Monoclinic V11CrB8 from first principles

The starting structure is that of V11ReB8 (P2/m), with Re replaced by Cr.

Method
VASP relaxed the atoms and the lattice in PBE, with PBE PAW potentials (B, V_pv, Cr_pv), a 520 eV cutoff, Gaussian smearing of 0.1 eV and 5×9×2 k-points along the computed cell's own vectors. The spins are collinear and spin–orbit coupling is left out, so no moment has an orbital part. An atom's moment is the part within a sphere round it, so the atoms' moments needn't add up to the cell's.

Computing times, on virtual CPUs of a shared server
Method | k-points | Work | Runs | Total CPU time
PBE (VASP) | 5×9×2 | 1 cell of 20 atoms, relaxed | 4 | 1.9 h
A total includes any relaxation, mostly from another method's geometry, and further runs for band edges, spin states, other properties or references, whose cells and meshes can differ.

The PBE formation energy is against the pure elements, each relaxed by the same method, and has no fitted corrections. In a test on known compounds, such values lay typically 0.05 eV per atom from measured enthalpies, and over 0.18 in one case of ten. It doesn't show whether the crystal is stable against other compounds.

Results
Net spin moment of the 20-atom cell: PBE gives 0.00 μB
Formation energy: PBE gives −0.718 eV/atom
Volume: PBE gives 9.81 Å³ per atom

In PBE the state given has no atom with a moment of 0.1 μB or more, and no gap or one of under 0.1 eV. Its spins started with sizes of 2.5 μB on V and 3 μB on Cr. The crystal was first relaxed from a start with parallel spins, and two other patterns of signs were then tried at that geometry. Both ended with much the same moments as the first. An order that wasn't tried may lie lower. The relaxation kept the symmetry of the atoms and their starting spins. Any distortions of under 0.02 Å were then averaged out.

Structure
The crystal is monoclinic (P2/m). Its 20-atom cell in POSCAR format:
V11CrB8
1.0
5.7083 0 -0.0009
0 3.0115 0
-0.0035 0 11.4166
B V Cr
8 11 1
Direct
0.6106 0 0.8072
0.6109 0 0.3044
0.3894 0 0.1928
0.3891 0 0.6956
0.8876 0 0.0552
0.8892 0 0.5555
0.1124 0 0.9448
0.1108 0 0.4445
0.1798 0.5 0.0882
0.1786 0.5 0.5895
0.8202 0.5 0.9118
0.8214 0.5 0.4105
0.3235 0.5 0.8413
0.3212 0.5 0.3382
0.6765 0.5 0.1587
0.6788 0.5 0.6618
0.5 0 0.5
0 0 0.7506
0 0 0.2494
0.5 0 0

Spin moments in μB, in the same order of atoms:
PBE: 0.00 0.00 0.00 0.00 0.00 0.00 0.00 0.00 0.00 0.00 0.00 0.00 0.00 0.00 0.00 0.00 0.00 0.00 0.00 0.00